Computed properties of Mn13Sn3 (Pm-3m)

Mn13Sn3 was derived from Fe13Ge3 (Pm-3m) by replacing Ge by Sn, then replacing Fe by Mn.

The geometry is from PBEsol (VASP, 500 eV cutoff) under symmetry constraints. Values from the machine-learned potential PET-OMat-S follow a separate relaxation.

Computing times, on virtual CPUs of a shared Intel Xeon server
Method | k-points | One run
PBEsol (VASP) | 5×5×5 | not given
r2SCAN (VASP) | 5×5×5 | not given
PET-OMat-S | n/a | under 1 s on 1 CPU
PBEsol+DMFT (w2dynamics) | 6×6×6 | 13 min on 16 CPUs
One run is the wall time to compute the 16-atom cell from scratch, at fixed geometry with those k-points, plus any analysis of its bands, orbitals and charges, which differs between methods. DMFT's k-points and times are for primitive cells, which can have fewer atoms, and one run covers its bands and all the iterations of its loop.

The formation energy's elemental references include antiferromagnetic fcc Mn. The spins were started parallel, and another order may lie lower.

The crystal is cubic (Pm-3m). Its primitive cell in POSCAR format:
Mn13Sn3
1.0
5.8802 0 0
0 5.8802 0
0 0 5.8802
Mn Sn
13 3
Direct
0 0 0
0.5 0.5 0.5
0 0.5 0.5
0.5 0 0.5
0.5 0.5 0
0.2744 0.2744 0.2744
0.7256 0.7256 0.7256
0.7256 0.2744 0.2744
0.2744 0.7256 0.7256
0.7256 0.7256 0.2744
0.2744 0.2744 0.7256
0.2744 0.7256 0.2744
0.7256 0.2744 0.7256
0.5 0 0
0 0.5 0
0 0 0.5

Property | Method and value
Formation energy (eV/atom) | PET-OMat-S gives 0.116
Volume per atom (Å³) | PET-OMat-S gives 13.17
Bulk modulus (GPa) | PET-OMat-S gives 69

OFR2 in the program VASP has no result, as it failed a test of convergence. Dynamical mean-field theory (PBEsol+DMFT in w2dynamics; U = 6 eV and J = 0.76 eV on Mn d) describes the paramagnet at 600 K. Such results depend on U and J. The paramagnet is a bad metal, in which d electrons of Mn scatter too strongly to form quasiparticles, so it has no mass enhancement. It has unscreened d moments of up to 3.5 μB.

At 0 K, PET-OMat-S finds no imaginary vibration at the zone centre. In PBEsol it is unstable against its elements.